Relaxed structures: La2AsSe

In La2AsSe, every La atom was replaced by Sc or Y. Each began in the structure of La2AsSe, and the atoms and the lattice relaxed within its symmetry.

Sc2AsSe (Pmmn), relaxed in LDA (GPAW):
{"group": "Pmmn", "origin": 2, "cell": {"a": 3.785, "b": 5.333, "c": 7.589}, "sites": [["As", "2b", 0.25, 0.75, 0.875], ["Sc", "2a", 0.25, 0.25, 0.3632], ["Sc", "2a", 0.25, 0.25, 0.8821], ["Se", "2b", 0.25, 0.75, 0.3779]]}

Sc2AsSe (Pmmn), relaxed in r2SCAN (VASP):
{"group": "Pmmn", "origin": 2, "cell": {"a": 3.875, "b": 5.458, "c": 7.784}, "sites": [["As", "2b", 0.25, 0.75, 0.8746], ["Sc", "2a", 0.25, 0.25, 0.3599], ["Sc", "2a", 0.25, 0.25, 0.8848], ["Se", "2b", 0.25, 0.75, 0.3789]]}

Y2AsSe (Pmmn), relaxed in LDA (GPAW):
{"group": "Pmmn", "origin": 2, "cell": {"a": 4.013, "b": 5.65, "c": 8.03}, "sites": [["As", "2b", 0.25, 0.75, 0.8736], ["Se", "2b", 0.25, 0.75, 0.3773], ["Y", "2a", 0.25, 0.25, 0.3657], ["Y", "2a", 0.25, 0.25, 0.8821]]}

Y2AsSe (Pmmn), relaxed in r2SCAN (VASP):
{"group": "Pmmn", "origin": 2, "cell": {"a": 4.101, "b": 5.773, "c": 8.224}, "sites": [["As", "2b", 0.25, 0.75, 0.8733], ["Se", "2b", 0.25, 0.75, 0.3783], ["Y", "2a", 0.25, 0.25, 0.3629], ["Y", "2a", 0.25, 0.25, 0.8843]]}

Y2AsSe (Pmmn), held on the lattice of La2AsSe, relaxed in PBEsol (VASP):
{"group": "Pmmn", "origin": 2, "cell": {"a": 4.295, "b": 6.056, "c": 8.588}, "sites": [["As", "2b", 0.25, 0.75, 0.8739], ["Se", "2b", 0.25, 0.75, 0.3788], ["Y", "2a", 0.25, 0.25, 0.3551], ["Y", "2a", 0.25, 0.25, 0.8893]]}

Y2AsSe (Pmmn), held on the lattice of La2AsSe, relaxed in LDA (GPAW):
{"group": "Pmmn", "origin": 2, "cell": {"a": 4.265, "b": 6.015, "c": 8.523}, "sites": [["As", "2b", 0.25, 0.75, 0.8739], ["Se", "2b", 0.25, 0.75, 0.3784], ["Y", "2a", 0.25, 0.25, 0.3558], ["Y", "2a", 0.25, 0.25, 0.8889]]}

Y2AsSe (Pmmn), held on the lattice of La2AsSe, relaxed in r2SCAN (VASP):
{"group": "Pmmn", "origin": 2, "cell": {"a": 4.348, "b": 6.14, "c": 8.714}, "sites": [["As", "2b", 0.25, 0.75, 0.8735], ["Se", "2b", 0.25, 0.75, 0.3794], ["Y", "2a", 0.25, 0.25, 0.3521], ["Y", "2a", 0.25, 0.25, 0.892]]}
